Crystal record: Sb2OSe2 (C2/m)

Sb2OSe2 was derived from Bi2OS2 (C2/m) by replacing S by Se, then replacing Bi by Sb.

How was it computed?
r2SCAN+D3(BJ): meta-GGA DFT (our DFT code), gave the structure
HSE06+D3(BJ): hybrid DFT (our DFT code), relaxed for itself
rVV10: plane-wave DFT (our DFT code), relaxed for itself

Computing times, on virtual CPUs of a shared AMD EPYC server
Method | k-points | One run
r2SCAN+D3(BJ) (our DFT code) | 8×8×3 | 97 s on 1 CPU
r2SCAN+D3(BJ) (VASP) | 8×8×3 | not given
rVV10 (our DFT code) | 8×8×3 | 66 s on 1 CPU
r2SCAN+D4 (VASP) | 8×8×3 | not given
HISS (our DFT code) | 4×4×2 | 68 s on 2 CPUs
HSE06+D3(BJ) (our DFT code) | 4×4×2 | 48 s on 2 CPUs
One run is the wall time to compute the 10-atom cell from scratch, at fixed geometry with those k-points, plus any analysis of its bands, orbitals and charges, which differs between methods. Semilocal runs correct the energies, forces and stresses of HSE06+D3(BJ) (our DFT code) for a coarse k-mesh, and a single run's time leaves them out.

Spin-orbit coupling is left out of the properties listed below, though the crystal holds Sb. HSE06+D3(BJ) (our DFT code): In tests on layered crystals, this functional made a layer's own lattice about 1% too small, and put the layers about 3% too close. The HSE06+D3(BJ) k-mesh is coarse, which can put its gap about 0.05 eV off.

Where are the atoms?
The crystal is monoclinic (C2/m). Its primitive cell in POSCAR format:
Sb2OSe2
1.0
5.6844 -2.053 -0.0745
5.6844 2.053 -0.0745
-2.341 0 10.2644
O Se Sb
2 4 4
Direct
0.2586 0.2586 0.0677
0.7414 0.7414 0.9323
0.3461 0.3461 0.4133
0.6539 0.6539 0.5867
0.4129 0.4129 0.8116
0.5871 0.5871 0.1884
0.1144 0.1144 0.3787
0.8856 0.8856 0.6213
0.2011 0.2011 0.8712
0.7989 0.7989 0.1288

What does the calculation predict?
Property | r2SCAN+D3(BJ) | HSE06+D3(BJ) | rVV10
Band gap (eV) | 1.10 | 1.26 | 0.72
Formation energy (eV/atom) | −0.661 | −0.613 | −0.628
Volume per atom (Å³) | 23.89 | 22.11 | 25.00
Bulk modulus (GPa) | n/a | 37 | 29
Harmonic-mean electron mass (m_e) | 0.352 | n/a | 0.261

In r2SCAN+D3(BJ) the gap is indirect; the valence edge is mainly Se p; the conduction edge is mainly Sb p and Se p. HLE16 in the program VASP disagrees on the harmonic-mean electron mass, giving 0.516 m_e. The hybrid HISS in our DFT code disagrees on the band gap, giving 1.63 eV.

What is known of its stability?
At 0 K, r2SCAN+D3(BJ) finds no imaginary vibration at the zone centre.